Computed properties of Sn3O2I2 (C2/m)

Sn3O2I2 was derived from Pb3S2I2 (C2/m) by replacing Pb by Sn, then replacing S by O.

How was it computed?
Our DFT code relaxed the cell in r2SCAN+rVV10, with our DFT code's soft PAW datasets, plane waves to 500 eV, Gaussian smearing of 0.02 eV. That geometry also served for the hybrid HSE06 (our DFT code). A copy was also relaxed with rVV10 (our DFT code).

Computing times, on virtual CPUs of a shared Intel Xeon server
Method | k-points | One run
r2SCAN+rVV10 (our DFT code) | 7×7×3 | 1.7 min on 1 CPU
rVV10 (our DFT code) | 7×7×3 | 64 s on 1 CPU
r2SCAN (our DFT code) | 7×7×3 | 70 s on 1 CPU
SCAN+rVV10 (VASP) | 7×7×3 | not given
HSE06 (our DFT code) | 4×4×2 | 1.9 min on 1 CPU
Hartree-Fock (our DFT code) | 4×4×2 | 5.7 min on 1 CPU
One run is the wall time to compute the 7-atom cell from scratch, at fixed geometry with those k-points, plus any analysis of its bands, orbitals and charges, which differs between methods.

A machine-learned potential finds that this structure, once disturbed, distorts and gains at least 145 meV per atom. Spin-orbit coupling is left out of the properties listed below, though the crystal holds I. The formation energy's elemental references include the I2 molecule.

Where are the atoms?
The crystal is monoclinic (C2/m). Its primitive cell in extended XYZ format, in Å:
7
Lattice="5.8051 -1.9191 0.0263 5.8051 1.9191 0.0263 -1.021 0 8.4671" pbc="T T T"
O 4.015 0 0.17
O 6.575 0 8.35
I 1.033 0 2.984
I 9.557 0 5.535
Sn 0 0 0
Sn 1.727 0 6.983
Sn 8.862 0 1.537

What is known of its stability?
At 0 K, r2SCAN+rVV10 finds it unstable, with imaginary vibration at the zone centre (down to 174i cm⁻¹).

What does the calculation predict?
Property | r2SCAN+rVV10 | HSE06 | rVV10
Band gap (eV) | 1.13 | 1.47 | 0.93
Formation energy (eV/atom) | −0.893 | n/a | −1.006
Volume per atom (Å³) | 26.97 | n/a | 27.70
Harmonic-mean electron mass (m_e) | 0.317 | n/a | 0.255

In r2SCAN+rVV10 the gap is indirect; the valence edge is mainly Sn s, I p and O p; the conduction edge is mainly Sn p. Hartree-Fock typically makes a semiconductor's gap 5.9 eV too wide. Hartree-Fock in our DFT code disagrees on the band gap, giving 6.18 eV.